Relaxed structures: CuAlSSe

Films of CuAlSSe with (010) faces were cut to different thicknesses. Each has the bulk's composition, and bare surfaces. Indices refer to the conventional cell of the ordered crystal (Cc). On the tetragonal axes of the simpler crystal in which Al and Cu aren't told apart, (010) is of the type {110}. The in-plane lattice was held at the bulk's, and all atoms relaxed.

CuAlSSe (Cc), relaxed in HSE06:
{"group": "Cc", "cell": {"a": 7.76, "b": 7.761, "c": 6.597, "beta": 125.45}, "sites": [["Al", "4a", 0.4791, 0.1188, 0], ["Cu", "4a", 0.4989, 0.3609, 0.5003], ["S", "4a", 0.366, 0.1176, 0.2498], ["Se", "4a", 0.3574, 0.3733, 0.7503]]}

The (010) surface of CuAlSSe (Cc), 3.8 Å film, relaxed in HSE06:
8
Lattice="6.6601 0.0479 0 -2.1206 6.2463 0 0 0 15.0039" pbc="T T F"
S 2.717 5.459 6.211
Se 0.137 2.356 6.493
Al 2.003 3.633 7.173
Cu 4.517 6.145 7.321
Cu 1.187 6.121 7.683
Al 5.333 3.657 7.831
Se 3.467 2.38 8.511
S -0.613 5.435 8.793

The (010) surface of CuAlSSe (Cc), 3.8 Å film, relaxed in PBEsol:
8
Lattice="6.6126 -0.0002 0 -2.1502 6.2006 0 0 0 15.0039" pbc="T T F"
S 2.696 5.414 6.233
Se 0.094 2.276 6.501
Al 1.911 3.607 7.239
Cu 4.48 6.057 7.325
Cu 1.174 6.057 7.679
Al 5.218 3.607 7.765
Se 3.4 2.276 8.503
S -0.611 5.414 8.771

The (010) surface of CuAlSSe (Cc), 3.8 Å film, relaxed in r2SCAN:
8
Lattice="6.6381 0.0194 0 -2.1401 6.2269 0 0 0 15.0039" pbc="T T F"
S 2.696 5.451 6.213
Se 0.119 2.325 6.508
Al 1.959 3.629 7.206
Cu 4.494 6.069 7.319
Cu 1.174 6.059 7.685
Al 5.278 3.639 7.798
Se 3.438 2.335 8.496
S -0.623 5.441 8.791

The (010) surface of CuAlSSe (Cc), 7.6 Å film, relaxed in HSE06:
16
Lattice="6.6601 0.0479 0 -2.1206 6.2463 0 0 0 18.8236" pbc="T T F"
S 2.45 5.554 6.18
Se 0.125 2.487 6.439
Cu 6.446 0.159 7.039
Al 2.112 3.614 7.031
Cu 1.383 6.069 8.131
Al -0.924 3.191 8.448
Se 3.503 2.346 8.462
S -0.888 5.474 8.538
S 0.172 2.351 10.285
Al 0.136 0.068 10.375
Se 2.443 5.469 10.362
Cu 2.443 2.945 10.692
Al 3.172 0.491 11.792
Cu 5.386 3.282 11.785
Se -0.935 5.61 12.384
S 3.51 2.431 12.644

The (010) surface of CuAlSSe (Cc), 7.6 Å film, relaxed in PBEsol:
16
Lattice="6.6126 -0.0002 0 -2.1502 6.2006 0 0 0 18.8236" pbc="T T F"
S 2.4 5.533 6.213
Se 0.093 2.424 6.466
Cu 6.368 0.13 7.141
Al 2.043 3.603 7.135
Cu 1.364 5.964 8.169
Se 3.451 2.244 8.499
Al -0.93 3.159 8.48
S -0.888 5.454 8.498
Al 0.145 0.059 10.344
S 0.187 2.353 10.326
Se 2.375 5.344 10.325
Cu 2.439 2.864 10.654
Al 3.118 0.502 11.689
Cu 5.293 3.23 11.682
Se -0.982 5.524 12.358
S 3.475 2.432 12.611

The (010) surface of CuAlSSe (Cc), 7.6 Å film, relaxed in r2SCAN:
16
Lattice="6.6381 0.0194 0 -2.1401 6.2269 0 0 0 18.8236" pbc="T T F"
S 2.43 5.553 6.197
Se 0.107 2.457 6.448
Cu 6.417 0.139 7.091
Al 2.071 3.614 7.07
Cu 1.376 5.994 8.15
Se 3.471 2.298 8.462
Al -0.935 3.178 8.455
S -0.899 5.467 8.524
S 0.171 2.354 10.299
Al 0.135 0.065 10.369
Se 2.401 5.412 10.361
Cu 2.446 2.88 10.674
Cu 5.347 3.253 11.733
Al 3.141 0.501 11.754
Se -0.963 5.57 12.375
S 3.5 2.439 12.627

The (010) surface of CuAlSSe (Cc), 11.5 Å film, relaxed in HSE06:
24
Lattice="6.6601 0.0479 0 -2.1206 6.2463 0 0 0 22.6433" pbc="T T F"
S 2.437 5.582 6.145
Se 0.099 2.499 6.436
Cu 6.431 0.163 7.03
Al 2.084 3.643 6.993
Cu 1.362 6.104 8.087
Se 3.475 2.363 8.399
Al -0.959 3.201 8.44
S -0.883 5.484 8.517
Al 0.156 0.097 10.333
S 0.095 2.371 10.299
Se 2.441 5.576 10.324
Cu 2.303 3.11 10.44
Cu -1.027 3.086 12.203
Al 3.486 0.121 12.31
S 3.425 2.395 12.344
Se -0.889 5.552 12.319
S 2.447 5.508 14.127
Se 0.145 2.339 14.245
Al 2.371 3.225 14.203
Cu -1.968 6.08 14.557
Cu 3.101 0.139 15.613
Al 5.414 3.667 15.65
Se 3.429 2.523 16.208
S -0.893 5.558 16.498

The (010) surface of CuAlSSe (Cc), 11.5 Å film, relaxed in PBEsol:
24
Lattice="6.6126 -0.0002 0 -2.1502 6.2006 0 0 0 22.6433" pbc="T T F"
S 2.395 5.554 6.219
Se 0.072 2.434 6.492
Al 2.015 3.63 7.144
Cu 6.355 0.136 7.179
Cu 1.34 6.006 8.151
Se 3.421 2.262 8.468
Al -0.973 3.168 8.489
S -0.879 5.462 8.516
Al 0.166 0.109 10.331
Se 2.373 5.47 10.318
S 0.084 2.386 10.371
Cu 2.249 3.049 10.421
Cu -1.057 3.049 12.223
Al 3.472 0.109 12.313
S 3.39 2.386 12.272
Se -0.933 5.47 12.325
S 2.427 5.462 14.127
Se 0.115 2.262 14.175
Al 2.333 3.168 14.154
Cu -1.966 6.006 14.492
Cu 3.049 0.136 15.465
Al 5.322 3.63 15.5
Se 3.378 2.434 16.151
S -0.911 5.555 16.424

The (010) surface of CuAlSSe (Cc), 11.5 Å film, relaxed in r2SCAN:
24
Lattice="6.6381 0.0194 0 -2.1401 6.2269 0 0 0 22.6433" pbc="T T F"
S 2.423 5.574 6.178
Se 0.083 2.469 6.462
Cu 6.403 0.144 7.1
Al 2.045 3.641 7.056
Cu 1.354 6.036 8.112
Se 3.442 2.317 8.424
Al -0.974 3.188 8.459
S -0.889 5.477 8.517
Al 0.159 0.105 10.332
S 0.085 2.38 10.33
Se 2.405 5.523 10.328
Cu 2.274 3.074 10.435
Cu -1.045 3.064 12.209
Al 3.478 0.115 12.311
S 3.404 2.389 12.313
Se -0.914 5.514 12.315
S 2.43 5.487 14.127
Se 0.123 2.307 14.22
Al 2.345 3.198 14.185
Cu -1.965 6.027 14.531
Cu 3.084 0.134 15.543
Al 5.364 3.651 15.587
Se 3.402 2.479 16.182
S -0.896 5.564 16.465

The (010) surface of CuAlSSe (Cc), 15.3 Å film, relaxed in HSE06:
32
Lattice="6.6601 0.0479 0 -2.1206 6.2463 0 0 0 26.4631" pbc="T T F"
S 2.421 5.591 6.123
Se 0.09 2.51 6.397
Cu 6.419 0.178 6.992
Al 2.075 3.649 6.966
Cu 1.352 6.11 8.069
Se 3.467 2.371 8.373
Al -0.968 3.212 8.402
S -0.897 5.494 8.475
Al 0.141 0.111 10.288
S 0.093 2.383 10.256
Se 2.426 5.583 10.313
Cu 2.304 3.117 10.421
Cu -1.032 3.109 12.143
Al 3.46 0.12 12.3
S 3.438 2.395 12.322
Se -0.912 5.56 12.264
S 2.377 5.518 14.141
Se 0.149 2.437 14.199
Al 2.399 3.243 14.163
Cu -2.092 6.232 14.32
Cu 1.243 6.241 16.042
Se 3.486 2.46 16.15
Al -0.92 3.234 16.175
S -0.967 5.506 16.207
S 0.163 2.371 17.988
Al 0.092 0.089 18.061
Se 2.407 5.494 18.09
Cu 2.412 2.987 18.394
Al 3.135 0.525 19.497
Cu 5.359 3.301 19.471
Se -0.97 5.633 20.066
S 3.481 2.467 20.34

The (010) surface of CuAlSSe (Cc), 15.3 Å film, relaxed in PBEsol:
32
Lattice="6.6126 -0.0002 0 -2.1502 6.2006 0 0 0 26.4631" pbc="T T F"
S 2.382 5.563 6.227
Se 0.067 2.445 6.482
Al 2.01 3.634 7.146
Cu 6.346 0.151 7.171
Cu 1.331 6.011 8.162
Se 3.417 2.269 8.477
Al -0.979 3.178 8.479
S -0.892 5.47 8.507
Al 0.151 0.119 10.317
Se 2.358 5.475 10.335
S 0.091 2.395 10.352
Cu 2.259 3.055 10.44
Cu -1.063 3.082 12.159
Al 3.429 0.104 12.32
S 3.405 2.383 12.29
Se -0.973 5.484 12.31
Al 2.354 3.204 14.143
Se 0.103 2.384 14.153
S 2.33 5.484 14.173
Cu -2.138 6.183 14.304
Cu 1.184 6.155 16.023
Se 3.433 2.375 16.128
Al -0.924 3.22 16.146
S -0.984 5.495 16.111
Al 0.096 0.078 17.984
S 0.183 2.37 17.957
Se 2.341 5.37 17.987
Cu 2.406 2.911 18.301
Al 3.085 0.534 19.317
Cu 5.271 3.251 19.292
Se -1.008 5.545 19.981
S 3.457 2.462 20.236

The (010) surface of CuAlSSe (Cc), 15.3 Å film, relaxed in r2SCAN:
32
Lattice="6.6381 0.0194 0 -2.1401 6.2269 0 0 0 26.4631" pbc="T T F"
S 2.409 5.583 6.172
Se 0.076 2.479 6.438
Al 2.038 3.647 7.044
Cu 6.393 0.159 7.08
Cu 1.345 6.042 8.109
Se 3.436 2.324 8.414
Al -0.981 3.199 8.435
S -0.902 5.487 8.494
Al 0.143 0.117 10.306
S 0.087 2.39 10.3
Se 2.389 5.529 10.332
Cu 2.277 3.081 10.432
Cu -1.05 3.096 12.147
Al 3.445 0.111 12.312
S 3.42 2.387 12.306
Se -0.945 5.526 12.286
Se 0.125 2.413 14.177
Al 2.375 3.224 14.151
S 2.35 5.501 14.158
Cu -2.12 6.209 14.316
Cu 1.207 6.194 16.032
Se 3.459 2.416 16.131
Al -0.927 3.23 16.157
S -0.983 5.503 16.163
Al 0.089 0.085 18.028
S 0.168 2.373 17.969
Se 2.366 5.438 18.05
Cu 2.415 2.929 18.354
Al 3.108 0.533 19.419
Cu 5.323 3.272 19.383
Se -0.994 5.593 20.025
S 3.479 2.47 20.291
